Relaxed structures from a DFT study of N on As's site in InAs (F-43m)

They can include metastable forms and reference structures, such as a clean host or a free molecule. Learned potentials proposed many of the starting structures, and made any amorphous part.

A periodic cell (As26In27N, charge +1, net moment 1 μB), relaxed in DD-RSH-CAM:
54
Lattice="9.1235 0 -9.1235 0 9.1235 -9.1235 9.1235 9.1235 0" pbc="T T T"
As 17.029 17.012 -16.758
As 12.763 12.756 -16.478
N 11.387 11.391 -16.116
In 12.152 9.468 -15.214
In 15.065 12.068 -15.223
In 9.473 12.155 -15.196
As 16.625 13.742 -13.896
As 13.752 16.629 -13.926
As 10.699 7.729 -13.734
As 7.717 10.714 -13.724
As 13.715 10.65 -13.476
As 10.674 13.728 -13.482
In 9.124 9.133 -12.153
In 15.204 15.22 -12.237
In 12.207 12.201 -11.984
As 4.485 10.531 -10.767
As 10.552 4.475 -10.75
As 7.592 7.585 -10.685
As 16.696 10.697 -10.74
As 10.696 16.7 -10.749
As 13.615 7.538 -10.586
As 10.633 10.632 -10.586
As 7.54 13.6 -10.568
As 13.765 13.765 -10.573
In 9.096 6.023 -9.184
In 6.044 9.104 -9.186
In 6.16 3.079 -9.099
In 3.068 6.159 -9.105
In 12.155 9.131 -9.055
In 9.141 12.144 -9.035
As 10.61 7.541 -7.643
As 4.496 7.734 -7.556
As 7.535 10.615 -7.623
As 13.721 10.671 -7.626
As 10.679 13.718 -7.615
As 7.73 4.496 -7.532
In 6.173 0.089 -6.124
In 12.066 5.952 -6.128
In 0.076 6.149 -6.109
In 6.081 6.093 -6.137
In 9.096 9.093 -6.129
In 12.154 12.142 -6.108
As 4.553 4.567 -4.622
As 7.583 7.577 -4.57
As 10.616 10.613 -4.625
In 12.209 8.993 -3.268
In 9.004 12.206 -3.245
In 6.021 3.033 -3.087
In 3.017 6.041 -3.089
In 9.017 6.067 -2.979
In 6.071 9.022 -2.993
In 0.263 0.263 -0.226
In 2.423 2.408 -0.244
In 6.486 6.487 -0.196
